Computed properties of K2HfCl2I4 (C2/m)

The starting structure is a calculated one from the Alexandria database (agm004566426).

The geometry is from r2SCAN (our DFT code, 500 eV cutoff) under symmetry constraints. Single-point runs followed with G0W0@r2SCAN (VASP). Values from PBEsol (our DFT code) follow a separate relaxation.

Computing times, on virtual CPUs of a shared AMD EPYC server
Method | k-points | One run
r2SCAN (our DFT code) | 4×4×4 | 76 s on 1 CPU
PBEsol (our DFT code) | 4×4×4 | 42 s on 1 CPU
LAK (VASP) | 4×4×4 | not given
MVS (VASP) | 4×4×4 | not given
RS-DDH (VASP) | 2×2×2 | not given
HSE06 (PySCF) | 2×2×2 | not given
G0W0@r2SCAN (VASP) | 2×2×2 | not given
evGW@r2SCAN (VASP) | 2×2×2 | not given
G0W0+BSE (VASP) | 4×4×4 | not given
One run is the wall time to compute the 9-atom cell from scratch, at fixed geometry with those k-points, plus any analysis of its bands, orbitals and charges, which differs between methods. One run of RS-DDH (VASP) leaves out the run for its permittivity. The time of a method with +BSE in its name includes its semilocal bands and screening, but not the run whose gap it borrows.

The G0W0@r2SCAN gap is rough, as its basis and k-mesh aren't fully converged. Spin-orbit coupling is left out of the properties listed below, though the crystal holds I. The formation energy's elemental references include the I2 molecule.

The crystal is monoclinic (C2/m). Its primitive cell in fractional coordinates:
a, b, c = 7.673, 7.673, 8.131 Å; α, β, γ = 121.58°, 121.58°, 64.56°
Cl 0.2337 0.2337 0.1738
Cl 0.7663 0.7663 0.8262
K 0.2496 0.2496 0.79
K 0.7504 0.7504 0.21
I 0.7886 0.2825 0.2806
I 0.2114 0.7175 0.7194
I 0.7175 0.2114 0.7194
I 0.2825 0.7886 0.2806
Hf 0 0 0

Band gap (eV): r2SCAN gives 2.51, G0W0@r2SCAN gives 4.33, PBEsol gives 2.04
Formation energy (eV/atom): r2SCAN gives −1.764, PBEsol gives −1.585
Volume per atom (Å³): r2SCAN gives 37.71, PBEsol gives 35.85
Harmonic-mean hole mass (m_e): r2SCAN gives 1.00, PBEsol gives 0.93
Mean electronic permittivity: r2SCAN gives 3.49, PBEsol gives 4.01

In r2SCAN the gap is nearly direct; the valence edge is mainly I p; the conduction edge is mainly Hf d. evGW@r2SCAN tends to overestimate gaps. The self-consistent evGW@r2SCAN in the program VASP gives a band gap of 5.02 eV. Excitons were added by the Bethe-Salpeter equation (G0W0+BSE, in VASP), on r2SCAN bands moved rigidly to the gap of G0W0@r2SCAN. In tests, such excitons' binding energies lay 10 to 90% above those of published calculations. The ions are held still. In a polar crystal their screening weakens the real binding, at times severalfold if it is well under 1 eV. The equation's k-mesh and limited bands can put its refractive index 5% off, or 10% near the absorption edge. Too narrow a borrowed gap puts the excitons too low by as much, and an index too high. In G0W0+BSE, the lowest direct exciton's binding energy is 1.00 eV, the lowest bright exciton's energy is 3.54 eV and the mean refractive index at 589 nm is 1.98. The binding energy counts from the smallest direct gap, and that exciton is dark or weak.

At 0 K, r2SCAN finds a vibration that is very soft or unstable.